Computed properties of SrYMg4Co2 (Amm2)

SrYMg4Co2 was derived from SrCaMg4Pt2 (Amm2) by replacing Ca by Y, then replacing Pt by Co.

We optimised the atoms and lattice with plane-wave r2SCAN in our DFT code, keeping the symmetry. For comparison we relaxed it with the hybrid HSE06 (our DFT code), PBEsol (our DFT code) and the machine-learned potential MACE-MPA-0.

Computing times, on virtual CPUs of a shared AMD EPYC server
Method | k-points | One run
r2SCAN (our DFT code) | 5×9×9 | 2.4 min on 1 CPU
PBEsol (our DFT code) | 5×9×9 | 94 s on 1 CPU
mBEEF (VASP) | 5×9×9 | not given
r2SCAN (our DFT code, second run) | 5×9×9 | 1.7 min on 1 CPU
HSE06 (our DFT code) | 4×7×7 | 2.7 min on 6 CPUs
MACE-MPA-0 | n/a | under 1 s on 1 CPU
PBEsol+DMFT (w2dynamics) | 10×10×4 | not given
One run is the wall time to compute the 8-atom cell from scratch, at fixed geometry with those k-points, plus any analysis of its bands, orbitals and charges, which differs between methods. DMFT's k-points and times are for primitive cells, which can have fewer atoms, and one run covers its bands and all the iterations of its loop.

The properties listed below are for a state with no moment on Co. HSE06 tends to make a metal's bands too wide and its moments too large, so a GGA is often nearer to measurement. The density of states is a broadened average over interpolated bands, and can be 20% or more from the value at the Fermi level itself. A review of the runs doubts the volume per atom, density of states and formation energy from r2SCAN (our DFT code), r2SCAN (our DFT code, second run), mBEEF (VASP) and HSE06 (our DFT code), as a missing or small moment may come from starting with too little spin, or none.

{"space_group": "Amm2 (No. 38)", "abc_angstrom": [8.276, 4.064, 10.384], "angles": [90, 90, 90], "sites": [["Mg", "4c", 0.1948, 0, 0.2824], ["Mg", "4c", 0.316, 0, 0.6032], ["Y", "2b", 0.5, 0, 0.8803], ["Sr", "2a", 0, 0, 0.9991], ["Co", "2a", 0, 0, 0.7149], ["Co", "2b", 0.5, 0, 0.1872]]}

Property | Method and value
Formation energy (eV/atom) | r2SCAN gives 0.160, HSE06 gives 0.251, PBEsol gives 0.069, MACE-MPA-0 gives 0.039
Volume per atom (Å³) | r2SCAN gives 21.83, HSE06 gives 21.91, PBEsol gives 21.16, MACE-MPA-0 gives 22.40
Bulk modulus (GPa) | MACE-MPA-0 gives 43
Density of states at E_F (states/eV per atom) | r2SCAN gives 0.78, HSE06 gives 0.60, PBEsol gives 0.81

It has no band gap in r2SCAN. It has none in HSE06 either. Dynamical mean-field theory (PBEsol+DMFT in w2dynamics; U = 7.3 eV and J = 0.88 eV on Co d) describes the paramagnet at 600 K. Such results depend on U and J. The paramagnet is a Fermi liquid. It has a mass enhancement of 1.5 and no large unscreened d moment.

At 0 K, MACE-MPA-0 finds no imaginary vibration in a supercell of 64 atoms. In r2SCAN it is unstable against its elements.